BaAgF6 (R-3m)

The starting structure is a calculated one, made by putting other elements into a structure from the Materials Project or the Crystallography Open Database and relaxing it with the learned potential PET-OMat.

Structure relaxed by r2SCAN in the program VASP. Relaxed separately: PBEsol (VASP) and the machine-learned potential SevenNet-0.

Computing times, on virtual CPUs of a shared Intel Xeon server
Method | k-points | One run
r2SCAN (VASP) | 8×8×8 | not given
r2SCAN (GPAW) | 8×8×8 | 1.9 min on 8 CPUs
PBEsol (VASP) | 8×8×8 | not given
v2-sregTM (VASP) | 8×8×8 | not given
SevenNet-0 | n/a | under 1 s on 1 CPU
One run is the wall time to compute the 8-atom cell from scratch, at fixed geometry with those k-points, plus any analysis of its bands, orbitals and charges, which differs between methods.

The density of states is a broadened average over interpolated bands, and can be 20% or more from the value at the Fermi level itself.

{"space_group": "R-3m (No. 166, hexagonal axes)", "abc_angstrom": [7.524, 7.524, 7.186], "angles": [90, 90, 120], "sites": [["F", "18h", 0.1181, 0.2363, 0.1747], ["Ag", "3a", 0, 0, 0], ["Ba", "3b", 0, 0, 0.5]]}

Property | Method and value
Formation energy (eV/atom) | r2SCAN gives −2.243, PBEsol gives −2.059, SevenNet-0 gives −2.002
Volume per atom (Å³) | r2SCAN gives 14.68, PBEsol gives 14.49, SevenNet-0 gives 15.66
Bulk modulus (GPa) | SevenNet-0 gives 51
Density of states at E_F (states/eV per atom) | r2SCAN gives 0.68, PBEsol gives 0.64
Shear modulus (GPa) | SevenNet-0 gives 13
Debye temperature from elasticity (K) | SevenNet-0 gives 226
Highest phonon at Γ (cm⁻¹) | SevenNet-0 gives 429

It has no band gap in r2SCAN, and the states at the Fermi level are mainly F p and Ag d. The hybrid HSE06 in the program VASP has no result, as it failed a test of convergence. The hybrid HSEsol in the program VASP has no result, as it failed a test of convergence.

At 0 K, local-orbital BLYP in the program SIESTA finds no imaginary vibration at the zone centre.